Computed properties of W2MoAl4Co4 (Cm)

W2MoAl4Co4 was modelled from W2MoAl8 (C2/m) by replacing 50% of the Al by Co in an ordered pattern.

Our DFT code relaxed the cell in r2SCAN, with our DFT code's soft PAW datasets, plane waves to 500 eV, Gaussian smearing of 0.1 eV. A copy was also relaxed with the hybrid HSE06 (our DFT code), PBEsol (our DFT code) and the machine-learned potential SevenNet-l3i5.

Computing times, on virtual CPUs of a shared AMD EPYC server
Method | k-points | One run
r2SCAN (our DFT code) | 9×9×3 | 2.2 min on 1 CPU
r2SCAN (GPAW) | 9×9×3 | not given
PBEsol (our DFT code) | 9×9×3 | 78 s on 1 CPU
r2SCAN+rVV10 (our DFT code) | 9×9×3 | 70 s on 1 CPU
HSE06 (our DFT code) | 9×9×3 | 2 min on 6 CPUs
SevenNet-l3i5 | n/a | under 1 s on 1 CPU
One run is the wall time to compute the 11-atom cell from scratch, at fixed geometry with those k-points, plus any analysis of its bands, orbitals and charges, which differs between methods.

The properties listed below are for a state with no moment on Co. HSE06 tends to make a metal's bands too wide and its moments too large, so a GGA is often nearer to measurement. The density of states is a broadened average over interpolated bands, and can be 20% or more from the value at the Fermi level itself.

The crystal is monoclinic (Cm). Its primitive cell in POSCAR format:
W2MoAl4Co4
1.0
4.2246 -1.8642 -0.2079
4.2246 1.8642 -0.2079
-2.1756 0 9.3167
Co Al Mo W
4 4 1 2
Direct
0.1739 0.1739 0.2805
0.3636 0.3636 0.5526
0.4362 0.4362 0.1904
0.5921 0.5921 0.7977
0.854 0.854 0.7302
0.2525 0.2525 0.9216
0.6952 0.6952 0.1017
0.6406 0.6406 0.4333
0.9728 0.9728 0.0113
0.1105 0.1105 0.6234
0.9088 0.9088 0.3573

Formation energy (eV/atom): r2SCAN gives 0.032, HSE06 gives 0.199, PBEsol gives −0.065, SevenNet-l3i5 gives −0.211
Volume per atom (Å³): r2SCAN gives 13.19, HSE06 gives 13.11, PBEsol gives 13.07, SevenNet-l3i5 gives 13.48
Bulk modulus (GPa): SevenNet-l3i5 gives 214
Density of states within 0.4 eV of E_F (states/eV per atom): r2SCAN gives 0.71, HSE06 gives 0.34, PBEsol gives 0.83

It has no band gap in r2SCAN. It has none in HSE06 either. The force field EAM has no result, as it relaxes the crystal to another structure.

At 0 K, SevenNet-l3i5 finds a vibration that is very soft or unstable. In r2SCAN it is unstable against its elements.